Relaxed structures: SnF3

In SnF3, a fraction x of the Sn atoms was replaced by Pb. Every composition used one cell of 16 atoms with 4 of these sites, and the atoms and the lattice relaxed.

SnF3 (Fm-3m), relaxed in HSE06 (VASP):
{"group": "Fm-3m", "cell": {"a": 8.74}, "sites": [["F", "24e", 0, 0, 0.2266], ["Sn", "4a", 0, 0, 0], ["Sn", "4b", 0, 0, 0.5]]}

Sn3PbF12 (P4/mmm), unstable to distortion according to a learned potential, relaxed in PBEsol (GPAW) (doubtful: the cell's symmetry or starting geometry may have kept it from a lower structure):
{"group": "P4/mmm", "cell": {"a": 6.255, "c": 8.669}, "sites": [["F", "2g", 0, 0, 0.2571], ["F", "2h", 0.5, 0.5, 0.2471], ["F", "4j", 0.2801, 0.2801, 0], ["F", "4k", 0.2786, 0.2786, 0.5], ["Pb", "1a", 0, 0, 0], ["Sn", "1b", 0, 0, 0.5], ["Sn", "1c", 0.5, 0.5, 0], ["Sn", "1d", 0.5, 0.5, 0.5]]}

Sn3PbF12 (P4/mmm), unstable to distortion according to a learned potential, relaxed in r2SCAN (VASP) (doubtful: the cell's symmetry or starting geometry may have kept it from a lower structure):
{"group": "P4/mmm", "cell": {"a": 6.288, "c": 8.692}, "sites": [["F", "2g", 0, 0, 0.257], ["F", "2h", 0.5, 0.5, 0.2474], ["F", "4j", 0.281, 0.281, 0], ["F", "4k", 0.28, 0.28, 0.5], ["Pb", "1a", 0, 0, 0], ["Sn", "1b", 0, 0, 0.5], ["Sn", "1c", 0.5, 0.5, 0], ["Sn", "1d", 0.5, 0.5, 0.5]]}

SnPb3F12 (P4/mmm), relaxed in HSE06 (VASP):
{"group": "P4/mmm", "cell": {"a": 6.322, "c": 8.942}, "sites": [["F", "2g", 0, 0, 0.269], ["F", "2h", 0.5, 0.5, 0.2216], ["F", "4j", 0.2782, 0.2782, 0], ["F", "4k", 0.2309, 0.2309, 0.5], ["Pb", "1a", 0, 0, 0], ["Pb", "1b", 0, 0, 0.5], ["Pb", "1d", 0.5, 0.5, 0.5], ["Sn", "1c", 0.5, 0.5, 0]]}

SnPb3F12 (P4/mmm), relaxed in PBEsol (GPAW):
{"group": "P4/mmm", "cell": {"a": 6.278, "c": 8.88}, "sites": [["F", "2g", 0, 0, 0.266], ["F", "2h", 0.5, 0.5, 0.2236], ["F", "4j", 0.2762, 0.2762, 0], ["F", "4k", 0.2339, 0.2339, 0.5], ["Pb", "1a", 0, 0, 0], ["Pb", "1b", 0, 0, 0.5], ["Pb", "1d", 0.5, 0.5, 0.5], ["Sn", "1c", 0.5, 0.5, 0]]}

SnPb3F12 (P4/mmm), relaxed in r2SCAN (VASP):
{"group": "P4/mmm", "cell": {"a": 6.308, "c": 8.922}, "sites": [["F", "2g", 0, 0, 0.2671], ["F", "2h", 0.5, 0.5, 0.2227], ["F", "4j", 0.2772, 0.2772, 0], ["F", "4k", 0.2329, 0.2329, 0.5], ["Pb", "1a", 0, 0, 0], ["Pb", "1b", 0, 0, 0.5], ["Pb", "1d", 0.5, 0.5, 0.5], ["Sn", "1c", 0.5, 0.5, 0]]}

PbF3 (I4/mmm), relaxed in PBEsol (GPAW):
{"group": "I4/mmm", "cell": {"a": 6.329, "c": 8.952}, "sites": [["F", "4e", 0, 0, 0.233], ["F", "8h", 0.233, 0.233, 0], ["Pb", "2a", 0, 0, 0], ["Pb", "2b", 0, 0, 0.5]]}

PbF3 (started in I4/mmm), relaxed in r2SCAN (VASP):
{"group": "Fm-3m", "cell": {"a": 8.998}, "sites": [["F", "24e", 0, 0, 0.2319], ["Pb", "4a", 0, 0, 0], ["Pb", "4b", 0, 0, 0.5]]}
